Relaxed structures: Fe2As

Films of Fe2As with (100) faces were cut to different thicknesses. Each has the bulk's composition, and bare surfaces. The in-plane lattice was held at the bulk's, and all atoms relaxed.

Fe2As (P4/nmm), spin-polarized, relaxed in PBE (GPAW):
{"group": "P4/nmm", "origin": 2, "cell": {"a": 3.687, "c": 5.79}, "sites": [["As", "2c", 0.25, 0.25, 0.2663], ["Fe", "2a", 0.25, 0.75, 0], ["Fe", "2c", 0.25, 0.25, 0.6865]]}

The (100) surface of Fe2As (P4/nmm), 3.7 Å film, spin-polarized, relaxed in PBE (GPAW):
6
Lattice="3.6868 0 0 0 5.7905 0 0 0 14.8352" pbc="T T F"
As 0 1.492 6.051
Fe 1.843 5.695 6.695
Fe 0 3.649 7.197
Fe 1.843 2.141 7.639
Fe 0 0.096 8.14
As 1.843 4.299 8.784

The (100) surface of Fe2As (P4/nmm), 5.5 Å film, spin-polarized, relaxed in PBE (GPAW):
9
Lattice="3.6868 0 0 0 5.7905 0 0 0 16.6704" pbc="T T F"
As 0 1.571 6.347
Fe 1.843 5.753 6.458
Fe 0 4.028 6.719
Fe 0 0.098 8.335
Fe 1.843 1.71 8.335
As 1.843 4.156 8.335
Fe 0 4.028 9.952
Fe 1.843 5.753 10.213
As 0 1.571 10.323

The (100) surface of Fe2As (P4/nmm), 7.3 Å film, spin-polarized, relaxed in PBE (GPAW):
12
Lattice="3.6868 0 0 0 5.7905 0 0 0 18.5056" pbc="T T F"
As 0 1.208 6.097
Fe 1.843 5.351 6.498
Fe 0 3.524 6.967
Fe 1.843 1.71 7.86
Fe 0 5.721 8.266
As 1.843 4.106 8.602
As 0 1.684 9.904
Fe 1.843 0.07 10.24
Fe 0 4.081 10.646
Fe 1.843 2.266 11.539
Fe 0 0.439 12.007
As 1.843 4.583 12.409

The (100) surface of Fe2As (P4/nmm), 9.2 Å film, spin-polarized, relaxed in PBE (GPAW):
15
Lattice="3.6868 0 0 0 5.7905 0 0 0 20.3408" pbc="T T F"
As 0 1.41 6.107
Fe 1.843 5.583 6.51
Fe 0 3.7 7.023
Fe 1.843 1.86 7.898
Fe 0 0.161 8.286
As 1.843 4.305 8.569
Fe 1.843 0.307 10.17
As 0 1.756 10.17
Fe 0 4.147 10.17
As 1.843 4.305 11.772
Fe 0 0.161 12.055
Fe 1.843 1.86 12.442
Fe 0 3.7 13.318
Fe 1.843 5.583 13.831
As 0 1.41 14.234
